Relaxed structures: HgZn4Te5

Films of HgZn4Te5 were cut with (010) or (100) faces. Each has the bulk's composition, and bare surfaces. Indices refer to the conventional cell of the ordered crystal (Imm2). On the cubic axes of the simpler crystal in which Zn and Hg aren't told apart, (010) is of the type {110} and (100) is of the type {110}. The in-plane lattice was held at the bulk's, and all atoms relaxed.

HgZn4Te5 (Imm2), relaxed in HSE06:
{"group": "Imm2", "cell": {"a": 4.4, "b": 22.015, "c": 6.229}, "sites": [["Hg", "2a", 0, 0, 0.5025], ["Te", "2b", 0, 0.5, 0.7214], ["Te", "4d", 0, 0.1058, 0.7576], ["Te", "4d", 0, 0.2999, 0.7556], ["Zn", "4d", 0, 0.2024, 0.5006], ["Zn", "4d", 0, 0.397, 0.4993]]}

HgZn4Te5 (Imm2), relaxed in r2SCAN+rVV10:
{"group": "Imm2", "cell": {"a": 4.353, "b": 21.812, "c": 6.171}, "sites": [["Hg", "2a", 0, 0, 0.5044], ["Te", "2b", 0, 0.5, 0.7178], ["Te", "4d", 0, 0.1067, 0.7581], ["Te", "4d", 0, 0.3, 0.7562], ["Zn", "4d", 0, 0.2029, 0.5003], ["Zn", "4d", 0, 0.3968, 0.4992]]}

The (010) surface of HgZn4Te5 (Imm2), 10.9 Å film, relaxed in HSE06:
10
Lattice="6.2292 0 0 0 4.4004 0 0 0 21.8194" pbc="T T F"
Te 4.687 0 6.359
Zn 5.905 2.2 7.024
Zn 3.246 0 8.573
Te 1.732 2.2 8.605
Te 4.574 0 10.91
Hg 0.103 2.2 10.91
Zn 3.246 0 13.246
Te 1.732 2.2 13.214
Zn 5.905 2.2 14.795
Te 4.687 0 15.46

The (010) surface of HgZn4Te5 (Imm2), 10.9 Å film, relaxed in PBEsol:
10
Lattice="6.1542 0 0 0 4.3464 0 0 0 21.8194" pbc="T T F"
Te 4.624 0 6.402
Zn 5.821 2.173 7.097
Zn 3.216 0 8.601
Te 1.726 2.173 8.626
Te 4.506 0 10.91
Hg 0.108 2.173 10.91
Zn 3.216 0 13.218
Te 1.726 2.173 13.194
Zn 5.821 2.173 14.723
Te 4.624 0 15.417

The (010) surface of HgZn4Te5 (Imm2), 10.9 Å film, relaxed in r2SCAN:
10
Lattice="6.2071 0 0 0 4.379 0 0 0 21.8194" pbc="T T F"
Te 4.673 0 6.376
Zn 5.873 2.19 7.058
Zn 3.238 0 8.58
Te 1.735 2.19 8.597
Te 4.54 0 10.91
Hg 0.111 2.19 10.91
Zn 3.238 0 13.24
Te 1.735 2.19 13.222
Zn 5.873 2.19 14.762
Te 4.673 0 15.443

The (010) surface of HgZn4Te5 (Imm2), 10.9 Å film, relaxed in r2SCAN+rVV10:
10
Lattice="6.1707 0 0 0 4.3531 0 0 0 21.8194" pbc="T T F"
Te 4.637 0 6.383
Zn 5.835 2.177 7.075
Zn 3.225 0 8.591
Te 1.727 2.177 8.608
Te 4.515 0 10.91
Hg 0.118 2.177 10.91
Zn 3.225 0 13.229
Te 1.727 2.177 13.211
Zn 5.835 2.177 14.744
Te 4.637 0 15.436

The (100) surface of HgZn4Te5 (Imm2), 8.7 Å film, relaxed in HSE06:
40
Lattice="6.2292 0 0 0 22.0143 0 0 0 19.5196" pbc="T T F"
Te 1.347 0 6.18
Te 1.59 8.639 6.198
Te 1.59 13.375 6.198
Te 1.567 4.348 6.343
Te 1.567 17.666 6.343
Hg 0.331 11.007 6.892
Zn 0.323 6.527 7.038
Zn 0.323 15.487 7.038
Zn 0.285 2.205 7.078
Zn 0.285 19.809 7.078
Zn 2.967 8.755 8.439
Zn 2.967 13.259 8.439
Hg 2.915 0 8.492
Zn 2.99 4.426 8.559
Te 4.391 11.007 8.63
Zn 2.99 17.588 8.559
Te 4.565 6.602 8.718
Te 4.565 15.413 8.718
Te 4.582 2.287 8.816
Te 4.582 19.728 8.816
Te 1.467 8.721 10.704
Te 1.467 13.294 10.704
Te 1.45 4.405 10.802
Te 1.45 17.609 10.802
Te 1.276 0 10.89
Zn 6.105 6.581 10.961
Hg 6.029 11.007 11.027
Zn 6.105 15.433 10.961
Zn 6.081 2.252 11.081
Zn 6.081 19.762 11.081
Zn 3.4 8.802 12.442
Zn 3.4 13.212 12.442
Zn 3.438 4.48 12.482
Zn 3.438 17.534 12.482
Hg 3.445 0 12.628
Te 4.681 6.659 13.176
Te 4.681 15.356 13.176
Te 4.704 2.368 13.321
Te 4.462 11.007 13.34
Te 4.704 19.646 13.321

The (100) surface of HgZn4Te5 (Imm2), 8.7 Å film, relaxed in PBEsol:
40
Lattice="6.1542 0 0 0 21.7497 0 0 0 19.5196" pbc="T T F"
Te 1.326 0 6.193
Te 1.581 8.52 6.225
Te 1.581 13.23 6.225
Te 1.561 4.29 6.376
Te 1.561 17.46 6.376
Hg 0.338 10.875 6.946
Zn 0.297 2.171 7.133
Zn 0.334 6.44 7.095
Zn 0.334 15.31 7.095
Zn 0.297 19.578 7.133
Hg 2.855 0 8.518
Zn 2.915 8.641 8.457
Zn 2.915 13.108 8.457
Zn 2.95 4.379 8.58
Te 4.309 10.875 8.641
Zn 2.95 17.37 8.58
Te 4.504 6.525 8.737
Te 4.504 15.224 8.737
Te 4.521 2.265 8.833
Te 4.521 19.484 8.833
Te 1.444 8.609 10.686
Te 1.444 13.14 10.686
Te 1.427 4.349 10.783
Te 1.427 17.4 10.783
Te 1.232 0 10.879
Zn 6.027 6.496 10.94
Zn 6.027 15.254 10.94
Hg 5.932 10.875 11.002
Zn 5.992 2.234 11.062
Zn 5.992 19.516 11.062
Zn 3.411 4.435 12.424
Zn 3.374 8.703 12.387
Zn 3.374 13.046 12.387
Zn 3.411 17.315 12.424
Hg 3.415 0 12.574
Te 4.638 6.585 13.144
Te 4.638 15.165 13.144
Te 4.658 2.355 13.295
Te 4.403 10.875 13.327
Te 4.658 19.394 13.295

The (100) surface of HgZn4Te5 (Imm2), 8.7 Å film, relaxed in r2SCAN:
40
Lattice="6.2071 0 0 0 21.9353 0 0 0 19.5196" pbc="T T F"
Te 1.317 0 6.172
Te 1.593 8.587 6.208
Te 1.593 13.348 6.208
Te 1.567 4.324 6.365
Te 1.567 17.612 6.365
Hg 0.347 10.968 6.918
Zn 0.292 2.192 7.106
Zn 0.337 6.493 7.065
Zn 0.337 15.442 7.065
Zn 0.292 19.743 7.106
Zn 2.948 8.714 8.447
Zn 2.948 13.221 8.447
Hg 2.877 0 8.499
Zn 2.98 4.414 8.575
Te 4.348 10.968 8.622
Zn 2.98 17.521 8.575
Te 4.551 6.578 8.717
Te 4.551 15.357 8.717
Te 4.565 2.285 8.822
Te 4.565 19.65 8.822
Te 1.461 8.683 10.698
Te 1.461 13.252 10.698
Te 1.447 4.389 10.803
Te 1.447 17.546 10.803
Te 1.245 0 10.897
Zn 6.083 6.554 10.944
Zn 6.083 15.382 10.944
Hg 5.98 10.968 11.02
Zn 6.052 2.253 11.072
Zn 6.052 19.682 11.072
Zn 3.395 8.775 12.414
Zn 3.395 13.16 12.414
Zn 3.441 4.474 12.455
Zn 3.441 17.461 12.455
Hg 3.451 0 12.602
Te 4.67 6.644 13.155
Te 4.67 15.291 13.155
Te 4.697 2.38 13.311
Te 4.42 10.968 13.348
Te 4.697 19.555 13.311

The (100) surface of HgZn4Te5 (Imm2), 8.7 Å film, relaxed in r2SCAN+rVV10:
40
Lattice="6.1707 0 0 0 21.8118 0 0 0 19.5196" pbc="T T F"
Te 1.311 0 6.169
Te 1.59 8.543 6.209
Te 1.59 13.269 6.209
Te 1.565 4.298 6.366
Te 1.565 17.513 6.366
Hg 0.346 10.906 6.948
Zn 0.292 2.179 7.12
Zn 0.339 6.458 7.077
Zn 0.339 15.353 7.077
Zn 0.292 19.633 7.12
Zn 2.925 8.663 8.449
Zn 2.925 13.149 8.449
Hg 2.85 0 8.5
Zn 2.959 4.39 8.577
Te 4.317 10.906 8.636
Zn 2.959 17.421 8.577
Te 4.524 6.543 8.726
Te 4.524 15.269 8.726
Te 4.534 2.27 8.831
Te 4.534 19.542 8.831
Te 1.449 8.636 10.689
Te 1.449 13.176 10.689
Te 1.438 4.363 10.794
Te 1.438 17.448 10.794
Te 1.231 0 10.883
Zn 6.045 6.516 10.943
Zn 6.045 15.296 10.943
Hg 5.935 10.906 11.02
Zn 6.01 2.243 11.07
Zn 6.01 19.569 11.07
Zn 3.424 4.447 12.443
Zn 3.378 8.727 12.4
Zn 3.378 13.084 12.4
Zn 3.424 17.364 12.443
Hg 3.431 0 12.572
Te 4.65 6.608 13.153
Te 4.65 15.204 13.153
Te 4.675 2.363 13.31
Te 4.675 19.449 13.31
Te 4.397 10.906 13.35
